Relaxed structures: Bi2O2Te

A uniaxial stress strained Bi2O2Te along [001]. Positive strain is tensile. The atoms and the rest of the lattice relaxed, so that the only stress is the imposed one.

Bi2O2Te (I4/mmm), relaxed in TM (VASP):
{"group": "I4/mmm", "cell": {"a": 3.989, "c": 12.549}, "sites": [["Bi", "4e", 0, 0, 0.3484], ["O", "4d", 0, 0.5, 0.25], ["Te", "2a", 0, 0, 0]]}

Bi2O2Te (I4/mmm), relaxed in HSE03 (our DFT code):
{"group": "I4/mmm", "cell": {"a": 3.971, "c": 12.771}, "sites": [["Bi", "4e", 0, 0, 0.3457], ["O", "4d", 0, 0.5, 0.25], ["Te", "2a", 0, 0, 0]]}

Bi2O2Te (I4/mmm), +1% uniaxial strain along [001], relaxed in r2SCAN (our DFT code):
{"group": "I4/mmm", "cell": {"a": 3.98, "c": 12.92}, "sites": [["Bi", "4e", 0, 0, 0.3455], ["O", "4d", 0, 0.5, 0.25], ["Te", "2a", 0, 0, 0]]}

Bi2O2Te (I4/mmm), +1% uniaxial strain along [001], relaxed in PBEsol (our DFT code):
{"group": "I4/mmm", "cell": {"a": 3.958, "c": 12.755}, "sites": [["Bi", "4e", 0, 0, 0.3472], ["O", "4d", 0, 0.5, 0.25], ["Te", "2a", 0, 0, 0]]}

Bi2O2Te (I4/mmm), +1% uniaxial strain along [001], relaxed in r2SCAN+D3(BJ) (our DFT code):
{"group": "I4/mmm", "cell": {"a": 3.964, "c": 12.806}, "sites": [["Bi", "4e", 0, 0, 0.3463], ["O", "4d", 0, 0.5, 0.25], ["Te", "2a", 0, 0, 0]]}

Bi2O2Te (I4/mmm), +1% uniaxial strain along [001], relaxed in TM (VASP):
{"group": "I4/mmm", "cell": {"a": 3.979, "c": 12.675}, "sites": [["Bi", "4e", 0, 0, 0.3481], ["O", "4d", 0, 0.5, 0.25], ["Te", "2a", 0, 0, 0]]}

Bi2O2Te (I4/mmm), +1% uniaxial strain along [001], relaxed in HSE06 (our DFT code):
{"group": "I4/mmm", "cell": {"a": 3.96, "c": 12.88}, "sites": [["Bi", "4e", 0, 0, 0.3454], ["O", "4d", 0, 0.5, 0.25], ["Te", "2a", 0, 0, 0]]}

Bi2O2Te (I4/mmm), +2% uniaxial strain along [001], relaxed in r2SCAN (our DFT code):
{"group": "I4/mmm", "cell": {"a": 3.972, "c": 13.048}, "sites": [["Bi", "4e", 0, 0, 0.3452], ["O", "4d", 0, 0.5, 0.25], ["Te", "2a", 0, 0, 0]]}

Bi2O2Te (I4/mmm), +2% uniaxial strain along [001], relaxed in PBEsol (our DFT code):
{"group": "I4/mmm", "cell": {"a": 3.949, "c": 12.881}, "sites": [["Bi", "4e", 0, 0, 0.3469], ["O", "4d", 0, 0.5, 0.25], ["Te", "2a", 0, 0, 0]]}

Bi2O2Te (I4/mmm), +2% uniaxial strain along [001], relaxed in r2SCAN+D3(BJ) (our DFT code):
{"group": "I4/mmm", "cell": {"a": 3.956, "c": 12.933}, "sites": [["Bi", "4e", 0, 0, 0.346], ["O", "4d", 0, 0.5, 0.25], ["Te", "2a", 0, 0, 0]]}

Bi2O2Te (I4/mmm), +2% uniaxial strain along [001], relaxed in TM (VASP):
{"group": "I4/mmm", "cell": {"a": 3.971, "c": 12.8}, "sites": [["Bi", "4e", 0, 0, 0.3478], ["O", "4d", 0, 0.5, 0.25], ["Te", "2a", 0, 0, 0]]}

Bi2O2Te (I4/mmm), +2% uniaxial strain along [001], relaxed in HSE06 (our DFT code):
{"group": "I4/mmm", "cell": {"a": 3.952, "c": 13.007}, "sites": [["Bi", "4e", 0, 0, 0.3451], ["O", "4d", 0, 0.5, 0.25], ["Te", "2a", 0, 0, 0]]}

Bi2O2Te (I4/mmm), +3% uniaxial strain along [001], relaxed in r2SCAN (our DFT code):
{"group": "I4/mmm", "cell": {"a": 3.965, "c": 13.176}, "sites": [["Bi", "4e", 0, 0, 0.3448], ["O", "4d", 0, 0.5, 0.25], ["Te", "2a", 0, 0, 0]]}

Bi2O2Te (I4/mmm), +3% uniaxial strain along [001], relaxed in PBEsol (our DFT code):
{"group": "I4/mmm", "cell": {"a": 3.941, "c": 13.007}, "sites": [["Bi", "4e", 0, 0, 0.3465], ["O", "4d", 0, 0.5, 0.25], ["Te", "2a", 0, 0, 0]]}

Bi2O2Te (I4/mmm), +3% uniaxial strain along [001], relaxed in r2SCAN+D3(BJ) (our DFT code):
{"group": "I4/mmm", "cell": {"a": 3.948, "c": 13.06}, "sites": [["Bi", "4e", 0, 0, 0.3456], ["O", "4d", 0, 0.5, 0.25], ["Te", "2a", 0, 0, 0]]}

Bi2O2Te (I4/mmm), +3% uniaxial strain along [001], relaxed in TM (VASP):
{"group": "I4/mmm", "cell": {"a": 3.962, "c": 12.926}, "sites": [["Bi", "4e", 0, 0, 0.3474], ["O", "4d", 0, 0.5, 0.25], ["Te", "2a", 0, 0, 0]]}

Bi2O2Te (I4/mmm), +3% uniaxial strain along [001], relaxed in HSE06 (our DFT code):
{"group": "I4/mmm", "cell": {"a": 3.945, "c": 13.135}, "sites": [["Bi", "4e", 0, 0, 0.3447], ["O", "4d", 0, 0.5, 0.25], ["Te", "2a", 0, 0, 0]]}

Bi2O2Te (I4/mmm), +3% uniaxial strain along [001], relaxed in HSE03 (our DFT code):
{"group": "I4/mmm", "cell": {"a": 3.948, "c": 13.154}, "sites": [["Bi", "4e", 0, 0, 0.3447], ["O", "4d", 0, 0.5, 0.25], ["Te", "2a", 0, 0, 0]]}

Bi2O2Te (I4/mmm), +3% uniaxial strain along [001], other dimensions held, relaxed in r2SCAN (our DFT code):
{"group": "I4/mmm", "cell": {"a": 3.988, "c": 13.176}, "sites": [["Bi", "4e", 0, 0, 0.3443], ["O", "4d", 0, 0.5, 0.25], ["Te", "2a", 0, 0, 0]]}

Bi2O2Te (I4/mmm), +3% uniaxial strain along [001], other dimensions held, relaxed in PBEsol (our DFT code):
{"group": "I4/mmm", "cell": {"a": 3.967, "c": 13.007}, "sites": [["Bi", "4e", 0, 0, 0.3459], ["O", "4d", 0, 0.5, 0.25], ["Te", "2a", 0, 0, 0]]}

Bi2O2Te (I4/mmm), +3% uniaxial strain along [001], other dimensions held, relaxed in r2SCAN+D3(BJ) (our DFT code):
{"group": "I4/mmm", "cell": {"a": 3.972, "c": 13.06}, "sites": [["Bi", "4e", 0, 0, 0.3451], ["O", "4d", 0, 0.5, 0.25], ["Te", "2a", 0, 0, 0]]}

Bi2O2Te (I4/mmm), +3% uniaxial strain along [001], other dimensions held, relaxed in TM (VASP):
{"group": "I4/mmm", "cell": {"a": 3.989, "c": 12.926}, "sites": [["Bi", "4e", 0, 0, 0.3468], ["O", "4d", 0, 0.5, 0.25], ["Te", "2a", 0, 0, 0]]}

Bi2O2Te (I4/mmm), +3% uniaxial strain along [001], other dimensions held, relaxed in HSE06 (our DFT code):
{"group": "I4/mmm", "cell": {"a": 3.968, "c": 13.135}, "sites": [["Bi", "4e", 0, 0, 0.3442], ["O", "4d", 0, 0.5, 0.25], ["Te", "2a", 0, 0, 0]]}
